Computed properties of GaAl6N3P4 (R3m)

The starting structure is that of AlP (F-43m), with 3/7 of the P replaced by N and 1/7 of the Al replaced by Ga in one ordered arrangement.

We optimised the atoms and lattice with plane-wave r2SCAN in our DFT code, keeping the symmetry. We then ran the hybrid HSE06 (our DFT code) on the result. For comparison we relaxed it with PBEsol (our DFT code) and the machine-learned potential PET-MAD-S 1.6.

Computing times, on virtual CPUs of a shared AMD EPYC server
Method | k-points | One run
r2SCAN (our DFT code) | 10×10×10 | 3.8 min on 2 CPUs
r2SCAN (VASP) | 10×10×10 | not given
PBEsol (our DFT code) | 10×10×10 | 2.9 min on 1 CPU
r2SCAN+rVV10 (our DFT code) | 10×10×10 | 2.8 min on 1 CPU
HLE17 (VASP) | 10×10×10 | not given
HISS (our DFT code) | 6×6×6 | 2.8 min on 6 CPUs
HSE06 (our DFT code) | 10×10×10 | 7.2 min on 16 CPUs
PET-MAD-S 1.6 | n/a | under 1 s on 1 CPU
One run is the wall time to compute the 14-atom cell from scratch, at fixed geometry with those k-points, plus any analysis of its bands, orbitals and charges, which differs between methods.

The formation energy's elemental references include orthorhombic P.

Method | Band gap (eV) | Formation energy (eV/atom) | Volume per atom (Å³) | Bulk modulus (GPa)
r2SCAN | 0.00 | −0.649 | 16.01 | n/a
HSE06 | 0.22 | n/a | n/a | n/a
PBEsol | 0.00 | −0.528 | 15.94 | n/a
PET-MAD-S 1.6 | n/a | −0.656 | 15.93 | 107

It has no band gap in r2SCAN. The hybrid HISS in our DFT code disagrees on the band gap, giving 0.65 eV.

At 0 K, PET-MAD-S 1.6 finds no imaginary vibration in a supercell of 56 atoms.

The crystal is trigonal (R3m). Its primitive cell in extended XYZ format, in Å:
14
Lattice="1.7722 3.0696 0 -1.7722 3.0696 0 0 -2.0464 20.6001" pbc="T T T"
N 0 0 19.931
N 0 4.093 14.202
N 0 0 1.844
Al 0 0 18.044
Al 0 2.046 14.727
Al 0 4.093 12.312
Al 0 0 8.982
Al 0 2.046 5.665
Al 0 4.093 2.352
P 0 2.046 17.064
P 0 0 11.325
P 0 2.046 8.01
P 0 4.093 4.696
Ga 0 4.093 20.496

Ga has 4 N at 1.95 to 2.12 Å.